Relaxed structures: H2HgF4

Hydrostatic pressure was applied to H2HgF4. The atoms and the lattice relaxed at each pressure.

H2HgF4 (C2/m), relaxed in HSE06+D3 (VASP) (doubtful: two programs disagree under rVV10):
{"group": "C2/m", "cell": {"a": 9.838, "b": 4.478, "c": 3.798, "beta": 96.1}, "sites": [["F", "4i", 0.1322, 0.5, 0.1293], ["F", "4i", 0.1403, 0, 0.6135], ["H", "4i", 0.2273, 0.5, 0.2517], ["Hg", "2a", 0, 0, 0]]}

H2HgF4 (C2/m), relaxed in rVV10 (our DFT code) (doubtful: two programs disagree under rVV10):
{"group": "C2/m", "cell": {"a": 9.736, "b": 4.525, "c": 3.792, "beta": 92.18}, "sites": [["F", "4i", 0.1316, 0.5, 0.1176], ["F", "4i", 0.1454, 0, 0.5904], ["H", "4i", 0.2217, 0.5, 0.258], ["Hg", "2a", 0, 0, 0]]}

H2HgF4 (C2/m), relaxed in r2SCAN+D3(BJ) (our DFT code) (doubtful: two programs disagree under rVV10):
{"group": "C2/m", "cell": {"a": 9.578, "b": 4.473, "c": 3.738, "beta": 91.97}, "sites": [["F", "4i", 0.1334, 0.5, 0.112], ["F", "4i", 0.1443, 0, 0.5892], ["H", "4i", 0.2224, 0.5, 0.2558], ["Hg", "2a", 0, 0, 0]]}

H2HgF4 (C2/m), relaxed in optB88-vdW (SIESTA):
{"group": "C2/m", "cell": {"a": 9.536, "b": 4.34, "c": 3.803, "beta": 95.47}, "sites": [["F", "4i", 0.1339, 0.5, 0.0915], ["F", "4i", 0.1474, 0, 0.5686], ["H", "4i", 0.2281, 0.5, 0.2657], ["Hg", "2a", 0, 0, 0]]}

H2HgF4 (C2/m), at 1.5 GPa, relaxed in HSE06+D3 (VASP) (doubtful: two programs disagree under rVV10):
{"group": "C2/m", "cell": {"a": 9.678, "b": 4.341, "c": 3.742, "beta": 96.44}, "sites": [["F", "4i", 0.1343, 0.5, 0.11], ["F", "4i", 0.1427, 0, 0.5928], ["H", "4i", 0.2293, 0.5, 0.256], ["Hg", "2a", 0, 0, 0]]}

H2HgF4 (C2/m), at 1.5 GPa, relaxed in rVV10 (our DFT code) (doubtful: two programs disagree under rVV10):
{"group": "C2/m", "cell": {"a": 9.575, "b": 4.422, "c": 3.74, "beta": 91.55}, "sites": [["F", "4i", 0.1336, 0.5, 0.1048], ["F", "4i", 0.1485, 0, 0.5744], ["H", "4i", 0.2219, 0.5, 0.2624], ["Hg", "2a", 0, 0, 0]]}

H2HgF4 (C2/m), at 1.5 GPa, relaxed in r2SCAN+D3(BJ) (our DFT code) (doubtful: two programs disagree under rVV10):
{"group": "C2/m", "cell": {"a": 9.425, "b": 4.359, "c": 3.695, "beta": 91.9}, "sites": [["F", "4i", 0.1356, 0.5, 0.0992], ["F", "4i", 0.1468, 0, 0.5741], ["H", "4i", 0.2235, 0.5, 0.2595], ["Hg", "2a", 0, 0, 0]]}

H2HgF4 (C2/m), at 1.5 GPa, relaxed in optB88-vdW (SIESTA):
{"group": "C2/m", "cell": {"a": 9.414, "b": 4.256, "c": 3.788, "beta": 94.66}, "sites": [["F", "4i", 0.1365, 0.5, 0.0826], ["F", "4i", 0.1494, 0, 0.56], ["H", "4i", 0.229, 0.5, 0.269], ["Hg", "2a", 0, 0, 0]]}

H2HgF4 (C2/m), at 3 GPa, relaxed in HSE06+D3 (VASP) (doubtful: two programs disagree under rVV10):
{"group": "C2/m", "cell": {"a": 9.554, "b": 4.217, "c": 3.724, "beta": 96.99}, "sites": [["F", "4i", 0.1367, 0.5, 0.0937], ["F", "4i", 0.1444, 0, 0.5785], ["H", "4i", 0.2316, 0.5, 0.2586], ["Hg", "2a", 0, 0, 0]]}

H2HgF4 (C2/m), at 3 GPa, relaxed in rVV10 (our DFT code) (doubtful: two programs disagree under rVV10):
{"group": "C2/m", "cell": {"a": 9.468, "b": 4.339, "c": 3.707, "beta": 91.52}, "sites": [["F", "4i", 0.1361, 0.5, 0.0927], ["F", "4i", 0.1503, 0, 0.5639], ["H", "4i", 0.2228, 0.5, 0.2636], ["Hg", "2a", 0, 0, 0]]}

H2HgF4 (C2/m), at 3 GPa, relaxed in r2SCAN+D3(BJ) (our DFT code) (doubtful: two programs disagree under rVV10):
{"group": "C2/m", "cell": {"a": 9.32, "b": 4.258, "c": 3.678, "beta": 92.53}, "sites": [["F", "4i", 0.1381, 0.5, 0.0874], ["F", "4i", 0.1481, 0, 0.5644], ["H", "4i", 0.2257, 0.5, 0.261], ["Hg", "2a", 0, 0, 0]]}

H2HgF4 (C2/m), at 3 GPa, relaxed in optB88-vdW (SIESTA):
{"group": "C2/m", "cell": {"a": 9.307, "b": 4.197, "c": 3.773, "beta": 94.0}, "sites": [["F", "4i", 0.1384, 0.5, 0.0765], ["F", "4i", 0.1512, 0, 0.5535], ["H", "4i", 0.2291, 0.5, 0.2717], ["Hg", "2a", 0, 0, 0]]}

H2HgF4 (C2/m), at 6 GPa, relaxed in HSE06+D3 (VASP) (doubtful: two programs disagree under rVV10):
{"group": "C2/m", "cell": {"a": 9.365, "b": 4.101, "c": 3.704, "beta": 96.24}, "sites": [["F", "4i", 0.1395, 0.5, 0.0795], ["F", "4i", 0.1474, 0, 0.5641], ["H", "4i", 0.2328, 0.5, 0.2633], ["Hg", "2a", 0, 0, 0]]}

H2HgF4 (C2/m), at 6 GPa, relaxed in rVV10 (our DFT code) (doubtful: two programs disagree under rVV10):
{"group": "C2/m", "cell": {"a": 9.299, "b": 4.228, "c": 3.659, "beta": 90.99}, "sites": [["F", "4i", 0.1388, 0.5, 0.08], ["F", "4i", 0.1535, 0, 0.5498], ["H", "4i", 0.2232, 0.5, 0.2675], ["Hg", "2a", 0, 0, 0]]}

H2HgF4 (C2/m), at 6 GPa, relaxed in r2SCAN+D3(BJ) (our DFT code) (doubtful: two programs disagree under rVV10):
{"group": "C2/m", "cell": {"a": 9.165, "b": 4.106, "c": 3.67, "beta": 93.41}, "sites": [["F", "4i", 0.1418, 0.5, 0.0712], ["F", "4i", 0.1501, 0, 0.5523], ["H", "4i", 0.2293, 0.5, 0.2638], ["Hg", "2a", 0, 0, 0]]}

H2HgF4 (C2/m), at 6 GPa, relaxed in optB88-vdW (SIESTA):
{"group": "C2/m", "cell": {"a": 9.156, "b": 4.103, "c": 3.739, "beta": 93.03}, "sites": [["F", "4i", 0.1412, 0.5, 0.0677], ["F", "4i", 0.154, 0, 0.5439], ["H", "4i", 0.2296, 0.5, 0.276], ["Hg", "2a", 0, 0, 0]]}
